Computed properties of ZrCr2Se (Cmcm)

ZrCr2Se was modelled from ZrTi2S (Cmcm) by replacing Ti by Hf, then replacing S by Se, then replacing Hf by Cr.

How was it computed?
r2SCAN: meta-GGA DFT (our DFT code), gave the structure
HSE06: hybrid DFT (our DFT code), relaxed for itself
PBEsol: plane-wave DFT (our DFT code), relaxed for itself
BEEF-vdW: plane-wave DFT (VASP), at the r2SCAN geometry

Computing times, on virtual CPUs of a shared AMD EPYC server
Method | k-points | One run
r2SCAN (our DFT code) | 10×10×4 | 66 s on 1 CPU
r2SCAN (VASP) | 10×10×4 | not given
PBEsol (our DFT code) | 10×10×4 | 40 s on 1 CPU
BEEF-vdW (VASP) | 10×10×4 | not given
MS2 (VASP) | 10×10×4 | not given
HSE06 (our DFT code) | 10×10×4 | 54 s on 8 CPUs
PBEsol+DMFT (w2dynamics) | 10×10×6 | not given
One run is the wall time to compute the 8-atom cell from scratch, at fixed geometry with those k-points, plus any analysis of its bands, orbitals and charges, which differs between methods. DMFT's k-points and times are for primitive cells, which can have fewer atoms, and one run covers its bands and all the iterations of its loop.

The cell's proportions changed by 39% as it relaxed. The properties listed below are for a state without spin. A further run found that under PBEsol a magnetic state lies lower, so the missing moment comes from the set-up and isn't that functional's prediction. Bulk ZrCr2Se (ZrCr2Se) was computed without spin, since parallel spins gain little or nothing in it. At its relaxed geometry under PBEsol, an antiparallel start keeps its moments and ends about 25 meV per magnetic atom lower, so the moment, gap and stability given are not the ground state's. HSE06 tends to make a metal's bands too wide and its moments too large, so a GGA is often nearer to measurement. BEEF-vdW is a GGA with nonlocal correlation for dispersion forces, fitted with surface chemistry in mind. The density of states is a broadened average over interpolated bands, and can be 20% or more from the value at the Fermi level itself.

Where are the atoms?
data_ZrCr2Se
_symmetry_space_group_name_H-M 'Cmcm'
_symmetry_Int_Tables_number 63
_cell_length_a 3.894
_cell_length_b 9.299
_cell_length_c 6.952
_cell_angle_alpha 90
_cell_angle_beta 90
_cell_angle_gamma 90
loop_
_atom_site_label
_atom_site_fract_x
_atom_site_fract_y
_atom_site_fract_z
Se1 0 0.2331 0.25
Cr1 0 0.603 0.0479
Zr1 0 0.0543 0.75

What does the calculation predict?
Method | Formation energy (eV/atom) | Volume per atom (Å³) | Density of states within 0.4 eV of E_F (states/eV per atom)
r2SCAN | −0.007 | 15.73 | 0.69
HSE06 | 0.340 | 15.71 | 0.42
PBEsol | −0.175 | 14.91 | 0.90
BEEF-vdW | n/a | n/a | 0.78

It has no band gap in r2SCAN, and the states at the Fermi level are mainly Cr d. It has none in HSE06 either. The machine-learned potential MACE-MPA-0 has no result, as it relaxes the crystal to another structure. Dynamical mean-field theory (PBEsol+DMFT in w2dynamics; U = 4.5 eV and J = 0.7 eV on Cr d; a static U of 3 eV on Se p) describes the paramagnet at 600 K. Such results depend on U and J, and some true Mott insulators stay metals. The paramagnet is a Fermi liquid. It has a mass enhancement of 1.4 and no large unscreened d moment.